Relaxed structures: KLiSe

In KLiSe, every Se atom was replaced by S or Te. Each began in the structure of KLiSe, and the atoms and the lattice relaxed within its symmetry.

KLiSe (P-6m2), relaxed in PBEsol (VASP):
{"group": "P-6m2", "cell": {"a": 4.321, "c": 4.712}, "sites": [["K", "1e", "2/3", "1/3", 0], ["Li", "1b", 0, 0, 0.5], ["Se", "1d", "1/3", "2/3", 0.5]]}

KLiSe (P-6m2), relaxed in optPBE-vdW (VASP):
{"group": "P-6m2", "cell": {"a": 4.37, "c": 4.793}, "sites": [["K", "1e", "2/3", "1/3", 0], ["Li", "1b", 0, 0, 0.5], ["Se", "1d", "1/3", "2/3", 0.5]]}

KLiSe (P-6m2), relaxed in BLYP (Quantum ESPRESSO):
{"group": "P-6m2", "cell": {"a": 4.406, "c": 4.91}, "sites": [["K", "1e", "2/3", "1/3", 0], ["Li", "1b", 0, 0, 0.5], ["Se", "1d", "1/3", "2/3", 0.5]]}

KLiSe (P-6m2), relaxed in WC (SIESTA):
{"group": "P-6m2", "cell": {"a": 4.349, "c": 4.699}, "sites": [["K", "1e", "2/3", "1/3", 0], ["Li", "1b", 0, 0, 0.5], ["Se", "1d", "1/3", "2/3", 0.5]]}

KLiS (P-6m2), relaxed in PBEsol (VASP):
{"group": "P-6m2", "cell": {"a": 4.123, "c": 4.576}, "sites": [["K", "1e", "2/3", "1/3", 0], ["Li", "1b", 0, 0, 0.5], ["S", "1d", "1/3", "2/3", 0.5]]}

KLiS (P-6m2), relaxed in optPBE-vdW (VASP):
{"group": "P-6m2", "cell": {"a": 4.162, "c": 4.651}, "sites": [["K", "1e", "2/3", "1/3", 0], ["Li", "1b", 0, 0, 0.5], ["S", "1d", "1/3", "2/3", 0.5]]}

KLiS (P-6m2), relaxed in BLYP (Quantum ESPRESSO):
{"group": "P-6m2", "cell": {"a": 4.212, "c": 4.765}, "sites": [["K", "1e", "2/3", "1/3", 0], ["Li", "1b", 0, 0, 0.5], ["S", "1d", "1/3", "2/3", 0.5]]}

KLiS (P-6m2), relaxed in WC (SIESTA):
{"group": "P-6m2", "cell": {"a": 4.15, "c": 4.57}, "sites": [["K", "1e", "2/3", "1/3", 0], ["Li", "1b", 0, 0, 0.5], ["S", "1d", "1/3", "2/3", 0.5]]}

KLiTe (P-6m2), relaxed in PBEsol (VASP):
{"group": "P-6m2", "cell": {"a": 4.667, "c": 4.932}, "sites": [["K", "1e", "2/3", "1/3", 0], ["Li", "1b", 0, 0, 0.5], ["Te", "1d", "1/3", "2/3", 0.5]]}

KLiTe (P-6m2), relaxed in optPBE-vdW (VASP):
{"group": "P-6m2", "cell": {"a": 4.721, "c": 5.014}, "sites": [["K", "1e", "2/3", "1/3", 0], ["Li", "1b", 0, 0, 0.5], ["Te", "1d", "1/3", "2/3", 0.5]]}

KLiTe (P-6m2), relaxed in BLYP (Quantum ESPRESSO):
{"group": "P-6m2", "cell": {"a": 4.769, "c": 5.176}, "sites": [["K", "1e", "2/3", "1/3", 0], ["Li", "1b", 0, 0, 0.5], ["Te", "1d", "1/3", "2/3", 0.5]]}

KLiTe (P-6m2), relaxed in WC (SIESTA):
{"group": "P-6m2", "cell": {"a": 4.698, "c": 4.92}, "sites": [["K", "1e", "2/3", "1/3", 0], ["Li", "1b", 0, 0, 0.5], ["Te", "1d", "1/3", "2/3", 0.5]]}

KLiTe (P-6m2), held on the lattice of KLiSe, relaxed in PBEsol (VASP):
{"group": "P-6m2", "cell": {"a": 4.321, "c": 4.712}, "sites": [["K", "1e", "2/3", "1/3", 0], ["Li", "1b", 0, 0, 0.5], ["Te", "1d", "1/3", "2/3", 0.5]]}

KLiTe (P-6m2), held on the lattice of KLiSe, relaxed in optPBE-vdW (VASP):
{"group": "P-6m2", "cell": {"a": 4.37, "c": 4.793}, "sites": [["K", "1e", "2/3", "1/3", 0], ["Li", "1b", 0, 0, 0.5], ["Te", "1d", "1/3", "2/3", 0.5]]}

KLiTe (P-6m2), held on the lattice of KLiSe, relaxed in BLYP (Quantum ESPRESSO):
{"group": "P-6m2", "cell": {"a": 4.406, "c": 4.91}, "sites": [["K", "1e", "2/3", "1/3", 0], ["Li", "1b", 0, 0, 0.5], ["Te", "1d", "1/3", "2/3", 0.5]]}

KLiTe (P-6m2), held on the lattice of KLiSe, relaxed in r2SCAN (VASP):
{"group": "P-6m2", "cell": {"a": 4.344, "c": 4.762}, "sites": [["K", "1e", "2/3", "1/3", 0], ["Li", "1b", 0, 0, 0.5], ["Te", "1d", "1/3", "2/3", 0.5]]}

KLiTe (P-6m2), held on the lattice of KLiSe, relaxed in WC (SIESTA):
{"group": "P-6m2", "cell": {"a": 4.349, "c": 4.699}, "sites": [["K", "1e", "2/3", "1/3", 0], ["Li", "1b", 0, 0, 0.5], ["Te", "1d", "1/3", "2/3", 0.5]]}
